Relaxed structures: Fe4Ni5

Films of Fe4Ni5 with (100) faces were cut to different thicknesses. Each has the bulk's composition, and bare surfaces. Indices refer to the conventional cell of the ordered crystal (I4/mmm). On the cubic axes of the simpler crystal in which Fe and Ni aren't told apart, (100) is of the type {110}. The in-plane lattice was held at the bulk's, and all atoms relaxed.

The (100) surface of Fe4Ni5 (I4/mmm), 3.8 Å film, spin-polarized, relaxed in r2SCAN:
9
Lattice="3.4623 0 0 0 7.6222 0 0 0 15.5836" pbc="T T F"
Fe 0 0 6.543
Ni 0 2.54 6.644
Ni 0 5.082 6.644
Fe 1.731 1.309 7.792
Ni 1.731 3.811 7.792
Fe 1.731 6.314 7.792
Ni 0 2.54 8.94
Ni 0 5.082 8.94
Fe 0 0 9.04

The (100) surface of Fe4Ni5 (I4/mmm), 3.8 Å film, spin-polarized, relaxed in PBEsol:
9
Lattice="3.4311 0 0 0 7.5241 0 0 0 15.5836" pbc="T T F"
Fe 0 0 6.582
Ni 0 2.502 6.642
Ni 0 5.022 6.642
Fe 1.716 1.294 7.792
Ni 1.716 3.762 7.792
Fe 1.716 6.23 7.792
Ni 0 2.502 8.941
Ni 0 5.022 8.941
Fe 0 0 9.002

The (100) surface of Fe4Ni5 (I4/mmm), 7.5 Å film, spin-polarized, relaxed in r2SCAN:
18
Lattice="3.4623 0 0 0 7.6222 0 0 0 19.3461" pbc="T T F"
Fe 0 0 6.484
Ni 0 2.546 6.625
Ni 0 5.076 6.625
Fe 1.731 1.319 7.729
Fe 1.731 6.303 7.729
Ni 1.731 3.811 7.758
Ni 0 2.553 9.033
Ni 0 5.07 9.033
Fe 0 0 9.104
Fe 1.731 3.811 10.242
Ni 1.731 1.259 10.313
Ni 1.731 6.364 10.313
Ni 0 0 11.588
Fe 0 2.492 11.617
Fe 0 5.13 11.617
Ni 1.731 1.265 12.721
Ni 1.731 6.357 12.721
Fe 1.731 3.811 12.862

The (100) surface of Fe4Ni5 (I4/mmm), 7.5 Å film, spin-polarized, relaxed in PBEsol:
18
Lattice="3.4311 0 0 0 7.5241 0 0 0 19.3461" pbc="T T F"
Fe 0 0 6.587
Ni 0 2.511 6.655
Ni 0 5.013 6.655
Fe 1.716 1.303 7.762
Ni 1.716 3.762 7.8
Fe 1.716 6.221 7.762
Fe 0 0 9.079
Ni 0 2.517 9.054
Ni 0 5.007 9.054
Ni 1.716 1.245 10.292
Fe 1.716 3.762 10.267
Ni 1.716 6.279 10.292
Ni 0 0 11.546
Fe 0 2.459 11.584
Fe 0 5.066 11.584
Ni 1.716 1.251 12.691
Ni 1.716 6.273 12.691
Fe 1.716 3.762 12.759

The (100) surface of Fe4Ni5 (I4/mmm), 11.3 Å film, spin-polarized, relaxed in r2SCAN:
27
Lattice="3.4623 0 0 0 7.6222 0 0 0 23.1086" pbc="T T F"
Fe 0 0 6.475
Ni 0 2.548 6.62
Ni 0 5.074 6.62
Fe 1.731 1.324 7.712
Fe 1.731 6.298 7.712
Ni 1.731 3.811 7.763
Ni 0 2.552 9.033
Ni 0 5.07 9.033
Fe 0 0 9.063
Fe 1.731 3.811 10.239
Ni 1.731 1.243 10.304
Ni 1.731 6.379 10.304
Ni 0 0 11.554
Fe 0 2.458 11.554
Fe 0 5.164 11.554
Ni 1.731 1.243 12.805
Ni 1.731 6.379 12.805
Fe 1.731 3.811 12.869
Fe 0 0 14.046
Ni 0 2.552 14.076
Ni 0 5.07 14.076
Ni 1.731 3.811 15.346
Fe 1.731 1.324 15.396
Fe 1.731 6.298 15.396
Ni 0 2.548 16.489
Ni 0 5.074 16.489
Fe 0 0 16.634

The (100) surface of Fe4Ni5 (I4/mmm), 11.3 Å film, spin-polarized, relaxed in PBEsol:
27
Lattice="3.4311 0 0 0 7.5241 0 0 0 23.1086" pbc="T T F"
Fe 0 0 6.562
Ni 0 2.506 6.644
Ni 0 5.018 6.644
Fe 1.716 1.299 7.755
Ni 1.716 3.762 7.781
Fe 1.716 6.225 7.755
Ni 0 2.511 9.049
Ni 0 5.013 9.049
Fe 0 0 9.076
Fe 1.716 3.762 10.249
Ni 1.716 1.241 10.307
Ni 1.716 6.283 10.307
Ni 0 0 11.554
Fe 0 2.467 11.554
Fe 0 5.057 11.554
Ni 1.716 1.241 12.801
Ni 1.716 6.283 12.801
Fe 1.716 3.762 12.859
Fe 0 0 14.033
Ni 0 2.511 14.059
Ni 0 5.013 14.059
Ni 1.716 3.762 15.327
Fe 1.716 1.299 15.354
Fe 1.716 6.225 15.354
Fe 0 0 16.547
Ni 0 2.506 16.465
Ni 0 5.018 16.465

The (100) surface of Fe4Ni5 (I4/mmm), 15.0 Å film, spin-polarized, relaxed in r2SCAN:
36
Lattice="3.4623 0 0 0 7.6222 0 0 0 26.871" pbc="T T F"
Fe 0 0 6.458
Ni 0 2.546 6.608
Ni 0 5.076 6.608
Fe 1.731 1.322 7.701
Ni 1.731 3.811 7.749
Fe 1.731 6.3 7.701
Ni 0 2.551 9.022
Ni 0 5.071 9.022
Fe 0 0 9.055
Fe 1.731 3.811 10.221
Ni 1.731 1.241 10.296
Ni 1.731 6.381 10.296
Fe 0 2.454 11.539
Fe 0 5.168 11.539
Ni 0 0 11.55
Ni 1.731 1.246 12.804
Fe 1.731 3.811 12.833
Ni 1.731 6.376 12.804
Fe 0 0 14.038
Ni 0 2.565 14.067
Ni 0 5.057 14.067
Fe 1.731 1.357 15.332
Ni 1.731 3.811 15.321
Fe 1.731 6.266 15.332
Fe 0 0 16.65
Ni 0 2.57 16.575
Ni 0 5.052 16.575
Ni 1.731 1.26 17.849
Fe 1.731 3.811 17.816
Ni 1.731 6.362 17.849
Ni 0 0 19.122
Fe 0 2.489 19.17
Fe 0 5.133 19.17
Ni 1.731 1.265 20.263
Ni 1.731 6.357 20.263
Fe 1.731 3.811 20.413

The (100) surface of Fe4Ni5 (I4/mmm), 15.0 Å film, spin-polarized, relaxed in PBEsol:
36
Lattice="3.4311 0 0 0 7.5241 0 0 0 26.871" pbc="T T F"
Fe 0 0 6.567
Ni 0 2.507 6.646
Ni 0 5.017 6.646
Fe 1.716 1.299 7.757
Ni 1.716 3.762 7.786
Fe 1.716 6.225 7.757
Fe 0 0 9.074
Ni 0 2.511 9.051
Ni 0 5.014 9.051
Ni 1.716 1.241 10.307
Fe 1.716 3.762 10.251
Ni 1.716 6.283 10.307
Ni 0 0 11.548
Fe 0 2.47 11.553
Fe 0 5.054 11.553
Ni 1.716 1.246 12.802
Ni 1.716 6.278 12.802
Fe 1.716 3.762 12.851
Fe 0 0 14.02
Ni 0 2.516 14.069
Ni 0 5.008 14.069
Fe 1.716 1.292 15.318
Ni 1.716 3.762 15.323
Fe 1.716 6.232 15.318
Fe 0 0 16.621
Ni 0 2.521 16.564
Ni 0 5.003 16.564
Ni 1.716 1.251 17.82
Fe 1.716 3.762 17.797
Ni 1.716 6.273 17.82
Ni 0 0 19.085
Fe 0 2.463 19.114
Fe 0 5.061 19.114
Ni 1.716 1.255 20.225
Ni 1.716 6.269 20.225
Fe 1.716 3.762 20.304
